Relaxed structures: Ca3HfTiO7

In Ca3HfTiO7, every Ti atom was replaced by Cr, Zr, Mo or Sn. Each began in the structure of Ca3HfTiO7, and the atoms and the lattice relaxed within its symmetry.

Ca3HfCrO7 (I4mm), spin-polarized, unstable to distortion according to a learned potential, relaxed in PBEsol (VASP):
{"group": "I4mm", "cell": {"a": 3.933, "c": 19.43}, "sites": [["Ca", "2a", 0, 0, 0.3115], ["Ca", "2a", 0, 0, 0.5126], ["Ca", "2a", 0, 0, 0.6812], ["Cr", "2a", 0, 0, 0.1024], ["Hf", "2a", 0, 0, 0.8998], ["O", "2a", 0, 0, 0.0063], ["O", "2a", 0, 0, 0.1965], ["O", "2a", 0, 0, 0.7935], ["O", "4b", 0, 0.5, 0.0992], ["O", "4b", 0, 0.5, 0.3989]]}

Ca3HfZrO7 (I4mm), unstable to distortion according to a learned potential, relaxed in PBEsol (VASP):
{"group": "I4mm", "cell": {"a": 4.075, "c": 20.019}, "sites": [["Ca", "2a", 0, 0, 0.3138], ["Ca", "2a", 0, 0, 0.4997], ["Ca", "2a", 0, 0, 0.6874], ["Hf", "2a", 0, 0, 0.8968], ["O", "2a", 0, 0, 0.2056], ["O", "2a", 0, 0, 0.7954], ["O", "2a", 0, 0, 0.9992], ["O", "4b", 0, 0.5, 0.1006], ["O", "4b", 0, 0.5, 0.3989], ["Zr", "2a", 0, 0, 0.1032]]}

Ca3HfMoO7 (I4mm), unstable to distortion according to a learned potential, relaxed in r2SCAN (VASP):
{"group": "I4mm", "cell": {"a": 3.973, "c": 20.113}, "sites": [["Ca", "2a", 0, 0, 0.3109], ["Ca", "2a", 0, 0, 0.5007], ["Ca", "2a", 0, 0, 0.6858], ["Hf", "2a", 0, 0, 0.8983], ["Mo", "2a", 0, 0, 0.1015], ["O", "2a", 0, 0, 0.0011], ["O", "2a", 0, 0, 0.2022], ["O", "2a", 0, 0, 0.7961], ["O", "4b", 0, 0.5, 0.1006], ["O", "4b", 0, 0.5, 0.401]]}

Ca3HfMoO7 (I4mm), unstable to distortion according to a learned potential, relaxed in PBEsol (VASP):
{"group": "I4mm", "cell": {"a": 3.963, "c": 19.966}, "sites": [["Ca", "2a", 0, 0, 0.3106], ["Ca", "2a", 0, 0, 0.5], ["Ca", "2a", 0, 0, 0.6853], ["Hf", "2a", 0, 0, 0.898], ["Mo", "2a", 0, 0, 0.1017], ["O", "2a", 0, 0, 0.0014], ["O", "2a", 0, 0, 0.2027], ["O", "2a", 0, 0, 0.7954], ["O", "4b", 0, 0.5, 0.101], ["O", "4b", 0, 0.5, 0.4014]]}

Ca3HfSnO7 (I4mm), unstable to distortion according to a learned potential, relaxed in PBEsol (VASP):
{"group": "I4mm", "cell": {"a": 4.048, "c": 19.853}, "sites": [["Ca", "2a", 0, 0, 0.3138], ["Ca", "2a", 0, 0, 0.5038], ["Ca", "2a", 0, 0, 0.6868], ["Hf", "2a", 0, 0, 0.8976], ["O", "2a", 0, 0, 0.001], ["O", "2a", 0, 0, 0.2042], ["O", "2a", 0, 0, 0.7954], ["O", "4b", 0, 0.5, 0.0988], ["O", "4b", 0, 0.5, 0.3986], ["Sn", "2a", 0, 0, 0.1027]]}

Ca3HfZrO7 (I4mm), held on the lattice of Ca3HfTiO7, relaxed in r2SCAN (VASP):
{"group": "I4mm", "cell": {"a": 3.972, "c": 19.758}, "sites": [["Ca", "2a", 0, 0, 0.3147], ["Ca", "2a", 0, 0, 0.5], ["Ca", "2a", 0, 0, 0.6871], ["Hf", "2a", 0, 0, 0.8971], ["O", "2a", 0, 0, 0.2062], ["O", "2a", 0, 0, 0.7949], ["O", "2a", 0, 0, 0.9993], ["O", "4b", 0, 0.5, 0.099], ["O", "4b", 0, 0.5, 0.3996], ["Zr", "2a", 0, 0, 0.1034]]}

Ca3HfZrO7 (I4mm), held on the lattice of Ca3HfTiO7, relaxed in PBEsol (VASP):
{"group": "I4mm", "cell": {"a": 3.966, "c": 19.632}, "sites": [["Ca", "2a", 0, 0, 0.3152], ["Ca", "2a", 0, 0, 0.5007], ["Ca", "2a", 0, 0, 0.687], ["Hf", "2a", 0, 0, 0.8968], ["O", "2a", 0, 0, 0.2069], ["O", "2a", 0, 0, 0.7942], ["O", "2a", 0, 0, 0.9994], ["O", "4b", 0, 0.5, 0.0987], ["O", "4b", 0, 0.5, 0.3992], ["Zr", "2a", 0, 0, 0.1039]]}
